Crystal record: ScSbTe (Pnma)

The starting structure is a calculated one from the Alexandria database (agm002314659).

The geometry is from r2SCAN (VASP, 450 eV cutoff) under symmetry constraints. Single-point runs followed with the hybrid HSE06 (VASP). Values from PBEsol (VASP) and the machine-learned potential PET-OMAD-S follow a separate relaxation.

Computing times, on virtual CPUs of a shared Intel Xeon server
Method | k-points | One run
r2SCAN (VASP) | 4×8×3 | not given
r2SCAN (GPAW) | 4×8×3 | 9.6 min on 8 CPUs
PBEsol (VASP) | 4×8×3 | not given
HSE06 (VASP) | 4×8×4 | not given
HSEsol (VASP) | 2×4×2 | not given
PET-OMAD-S | n/a | under 1 s on 1 CPU
One run is the wall time to compute the 12-atom cell from scratch, at fixed geometry with those k-points, plus any analysis of its bands, orbitals and charges, which differs between methods. HSE06 (VASP) takes its exact exchange from every second k-point along each axis.

The HSE06 k-mesh misses a band edge, which was reached by a step of 0.12 eV along the r2SCAN bands. Spin-orbit coupling is left out of the properties listed below, though the crystal holds Sb and Te. The density of states is a broadened average over interpolated bands, and can be 20% or more from the value at the Fermi level itself.

Property | Method and value
Band gap (eV) | r2SCAN gives 0.12, HSE06 gives 0.33, PBEsol gives 0.00
Formation energy (eV/atom) | r2SCAN gives −0.967, PBEsol gives −0.905, PET-OMAD-S gives −0.911
Volume per atom (Å³) | r2SCAN gives 25.63, PBEsol gives 24.51, PET-OMAD-S gives 24.45
Bulk modulus (GPa) | PBEsol gives 70, PET-OMAD-S gives 67
Density of states within 0.4 eV of E_F (states/eV per atom) | PBEsol gives 0.12
Shear modulus (GPa) | PBEsol gives 43, PET-OMAD-S gives 40
Debye temperature from elasticity (K) | PBEsol gives 288, PET-OMAD-S gives 279
Highest phonon at Γ (cm⁻¹) | PBEsol gives 239, PET-OMAD-S gives 232

At 0 K, PBEsol finds no imaginary vibration at the zone centre.

data_ScSbTe
_symmetry_space_group_name_H-M 'Pnma'
_symmetry_Int_Tables_number 62
_cell_length_a 7.617
_cell_length_b 4.099
_cell_length_c 9.851
_cell_angle_alpha 90
_cell_angle_beta 90
_cell_angle_gamma 90
loop_
_atom_site_label
_atom_site_fract_x
_atom_site_fract_y
_atom_site_fract_z
Sc1 0.2289 0.25 0.8395
Sb1 0.1193 0.25 0.5447
Te1 0.0702 0.25 0.1534